Relaxed structures: Mg2Si

A uniaxial stress strained Mg2Si along [111]. Positive strain is tensile. The atoms and the rest of the lattice relaxed, so that the only stress is the imposed one.

Mg2Si (Fm-3m), relaxed in PBE (SIESTA):
{"group": "Fm-3m", "cell": {"a": 6.396}, "sites": [["Mg", "8c", 0.25, 0.25, 0.25], ["Si", "4a", 0, 0, 0]]}

Mg2Si (Fm-3m), -1.6% uniaxial strain along [111], relaxed in PBEsol (Quantum ESPRESSO):
{"group": "R-3m", "cell": {"a": 4.485, "c": 10.776}, "sites": [["Mg", "6c", 0, 0, 0.2507], ["Si", "3a", 0, 0, 0]]}

Mg2Si (Fm-3m), -1.6% uniaxial strain along [111], relaxed in WC (GPAW):
{"group": "R-3m", "cell": {"a": 4.49, "c": 10.79}, "sites": [["Mg", "6c", 0, 0, 0.2507], ["Si", "3a", 0, 0, 0]]}

Mg2Si (Fm-3m), -1.6% uniaxial strain along [111], relaxed in PBE (SIESTA):
{"group": "R-3m", "cell": {"a": 4.536, "c": 10.901}, "sites": [["Mg", "6c", 0, 0, 0.2505], ["Si", "3a", 0, 0, 0]]}

Mg2Si (Fm-3m), -0.8% uniaxial strain along [111], relaxed in PBEsol (Quantum ESPRESSO):
{"group": "R-3m", "cell": {"a": 4.478, "c": 10.864}, "sites": [["Mg", "6c", 0, 0, 0.2503], ["Si", "3a", 0, 0, 0]]}

Mg2Si (Fm-3m), -0.8% uniaxial strain along [111], relaxed in WC (GPAW):
{"group": "R-3m", "cell": {"a": 4.483, "c": 10.878}, "sites": [["Mg", "6c", 0, 0, 0.2503], ["Si", "3a", 0, 0, 0]]}

Mg2Si (Fm-3m), -0.8% uniaxial strain along [111], relaxed in PBE (SIESTA):
{"group": "R-3m", "cell": {"a": 4.529, "c": 10.99}, "sites": [["Mg", "6c", 0, 0, 0.2502], ["Si", "3a", 0, 0, 0]]}

Mg2Si (Fm-3m), +0.8% uniaxial strain along [111], relaxed in PBEsol (Quantum ESPRESSO):
{"group": "R-3m", "cell": {"a": 4.466, "c": 11.039}, "sites": [["Mg", "6c", 0, 0, 0.2498], ["Si", "3a", 0, 0, 0]]}

Mg2Si (Fm-3m), +0.8% uniaxial strain along [111], relaxed in WC (GPAW):
{"group": "R-3m", "cell": {"a": 4.471, "c": 11.053}, "sites": [["Mg", "6c", 0, 0, 0.2498], ["Si", "3a", 0, 0, 0]]}

Mg2Si (Fm-3m), +0.8% uniaxial strain along [111], relaxed in PBE (SIESTA):
{"group": "R-3m", "cell": {"a": 4.517, "c": 11.167}, "sites": [["Mg", "6c", 0, 0, 0.2498], ["Si", "3a", 0, 0, 0]]}

Mg2Si (Fm-3m), +1.6% uniaxial strain along [111], relaxed in PBEsol (Quantum ESPRESSO):
{"group": "R-3m", "cell": {"a": 4.46, "c": 11.127}, "sites": [["Mg", "6c", 0, 0, 0.2496], ["Si", "3a", 0, 0, 0]]}

Mg2Si (Fm-3m), +1.6% uniaxial strain along [111], relaxed in WC (GPAW):
{"group": "R-3m", "cell": {"a": 4.465, "c": 11.141}, "sites": [["Mg", "6c", 0, 0, 0.2496], ["Si", "3a", 0, 0, 0]]}

Mg2Si (Fm-3m), +1.6% uniaxial strain along [111], relaxed in PBE (SIESTA):
{"group": "R-3m", "cell": {"a": 4.511, "c": 11.256}, "sites": [["Mg", "6c", 0, 0, 0.2496], ["Si", "3a", 0, 0, 0]]}

Mg2Si (Fm-3m), +1.6% uniaxial strain along [111], other dimensions held, relaxed in PBEsol (Quantum ESPRESSO):
{"group": "R-3m", "cell": {"a": 4.471, "c": 11.127}, "sites": [["Mg", "6c", 0, 0, 0.2496], ["Si", "3a", 0, 0, 0]]}

Mg2Si (Fm-3m), +1.6% uniaxial strain along [111], other dimensions held, relaxed in WC (GPAW):
{"group": "R-3m", "cell": {"a": 4.477, "c": 11.141}, "sites": [["Mg", "6c", 0, 0, 0.2496], ["Si", "3a", 0, 0, 0]]}

Mg2Si (Fm-3m), +1.6% uniaxial strain along [111], other dimensions held, relaxed in PBE (SIESTA):
{"group": "R-3m", "cell": {"a": 4.523, "c": 11.256}, "sites": [["Mg", "6c", 0, 0, 0.2497], ["Si", "3a", 0, 0, 0]]}
